Relaxed structures: Si5Ge3

Biaxial strain was applied to Si5Ge3 in the (111) plane. Positive strain is tensile. The atoms and the rest of the lattice relaxed, so that the only stress is the imposed one.

Si5Ge3 (P-43m), -2.4% biaxial strain in the (111) plane, relaxed in PBE:
{"group": "R3m", "cell": {"a": 7.682, "c": 9.731}, "sites": [["Ge", "9b", 0.0003, 0.5002, 0.7517], ["Si", "3a", 0, 0, 0.7509], ["Si", "3a", 0, 0, 0.9953], ["Si", "9b", 0.1685, 0.337, 0.333]]}

Si5Ge3 (P-43m), -1.2% biaxial strain in the (111) plane, relaxed in PBE:
{"group": "R3m", "cell": {"a": 7.777, "c": 9.684}, "sites": [["Ge", "9b", 0.0001, 0.5001, 0.7508], ["Si", "3a", 0, 0, 0.7505], ["Si", "3a", 0, 0, 0.9962], ["Si", "9b", 0.1686, 0.3371, 0.3336]]}

Si5Ge3 (P-43m), +1.2% biaxial strain in the (111) plane, relaxed in PBE:
{"group": "R3m", "cell": {"a": 7.966, "c": 9.598}, "sites": [["Ge", "9b", 0.0001, 0.5, 0.2507], ["Si", "3a", 0, 0, 0.0022], ["Si", "3a", 0, 0, 0.2505], ["Si", "9b", 0.004, 0.502, 0.9984]]}

Si5Ge3 (P-43m), +2.4% biaxial strain in the (111) plane, relaxed in PBE:
{"group": "R3m", "cell": {"a": 8.06, "c": 9.559}, "sites": [["Ge", "9b", 0.0001, 0.5001, 0.2514], ["Si", "3a", 0, 0, 0.0016], ["Si", "3a", 0, 0, 0.2509], ["Si", "9b", 0.0041, 0.5021, 0.9978]]}

Si5Ge3 (P-43m), +2.4% biaxial strain in the (111) plane, other dimensions held, relaxed in PBE:
{"group": "R3m", "cell": {"a": 8.06, "c": 9.64}, "sites": [["Ge", "9b", 0.0001, 0.5, 0.251], ["Si", "3a", 0, 0, 0.002], ["Si", "3a", 0, 0, 0.2506], ["Si", "9b", 0.0041, 0.502, 0.9982]]}
